Relaxed structures: CoCu5

The amount of Pd in CoCu5 was varied, by putting it in place of one Cu atom (site 1 of 3) in cells of 24 and 6 atoms. In each cell the atoms and the lattice relaxed.

CoCu5 (P-3m1), spin-polarized, relaxed in rSCAN (GPAW):
{"group": "P-3m1", "cell": {"a": 2.51, "c": 12.531}, "sites": [["Co", "1b", 0, 0, 0.5], ["Cu", "1a", 0, 0, 0], ["Cu", "2d", "1/3", "2/3", 0.1665], ["Cu", "2d", "1/3", "2/3", 0.6669]]}

CoCu5 (P-3m1), spin-polarized, relaxed in LDA (SIESTA):
{"group": "P-3m1", "cell": {"a": 2.461, "c": 12.207}, "sites": [["Co", "1b", 0, 0, 0.5], ["Cu", "1a", 0, 0, 0], ["Cu", "2d", "1/3", "2/3", 0.1674], ["Cu", "2d", "1/3", "2/3", 0.6653]]}

Pd substituting for Cu (site 1 of 3) in CoCu5 (P-3m1), 5% Pd, spin-polarized, relaxed in PBEsol (Quantum ESPRESSO):
{"group": "P3m1", "cell": {"a": 5.025, "c": 12.397}, "sites": [["Co", "1c", "2/3", "1/3", 0.5019], ["Co", "3d", 0.1693, 0.3386, 0.5027], ["Cu", "1a", 0, 0, 0.8331], ["Cu", "1b", "1/3", "2/3", 0.1668], ["Cu", "1b", "1/3", "2/3", 0.6679], ["Cu", "1c", "2/3", "1/3", 0.998], ["Cu", "3d", 0.167, 0.3341, 0.9989], ["Cu", "3d", 0.3333, 0.1666, 0.6663], ["Cu", "3d", 0.3364, 0.1682, 0.1636], ["Cu", "3d", 0.5001, 0.0003, 0.8329], ["Cu", "3d", 0.5002, 0.0004, 0.3347], ["Pd", "1a", 0, 0, 0.3345]]}

Pd substituting for Cu (site 1 of 3) in CoCu5 (P-3m1), 5% Pd, spin-polarized, relaxed in LDA (SIESTA):
{"group": "P3m1", "cell": {"a": 4.957, "c": 12.238}, "sites": [["Co", "1c", "2/3", "1/3", 0.5016], ["Co", "3d", 0.1696, 0.3393, 0.5029], ["Cu", "1a", 0, 0, 0.8332], ["Cu", "1b", "1/3", "2/3", 0.1668], ["Cu", "1b", "1/3", "2/3", 0.6681], ["Cu", "1c", "2/3", "1/3", 0.998], ["Cu", "3d", 0.1671, 0.3341, 0.9989], ["Cu", "3d", 0.3333, 0.1666, 0.6665], ["Cu", "3d", 0.3362, 0.1681, 0.1636], ["Cu", "3d", 0.5001, 0.0003, 0.8329], ["Cu", "3d", 0.5001, 0.0003, 0.3344], ["Pd", "1a", 0, 0, 0.3348]]}

Pd substituting for Cu (site 1 of 3) in CoCu5 (P-3m1), 20% Pd, spin-polarized, relaxed in PBEsol (Quantum ESPRESSO):
6
Lattice="2.5719 0 0 -1.286 2.2273 0 0 0 12.4129" pbc="T T T"
Cu 0 1.485 1.971
Pd 1.286 0.742 4.163
Co 0 0 6.302
Cu 0 1.485 8.306
Cu 1.286 0.742 10.337
Cu 0 0 12.366

Pd substituting for Cu (site 1 of 3) in CoCu5 (P-3m1), 20% Pd, spin-polarized, relaxed in rSCAN (GPAW):
6
Lattice="2.5927 0 0 -1.2963 2.2453 0 0 0 12.5432" pbc="T T T"
Cu 0 1.497 1.977
Pd 1.296 0.748 4.19
Co 0 0 6.362
Cu 0 1.497 8.415
Cu 1.296 0.748 10.46
Cu 0 0 12.498

Pd substituting for Cu (site 1 of 3) in CoCu5 (P-3m1), 20% Pd, spin-polarized, relaxed in LDA (SIESTA):
6
Lattice="2.5401 0 0 -1.2701 2.1998 0 0 0 12.2566" pbc="T T T"
Cu 0 1.467 1.937
Pd 1.27 0.733 4.11
Co 0 0 6.229
Cu 0 1.467 8.207
Cu 1.27 0.733 10.209
Cu 0 0 12.205
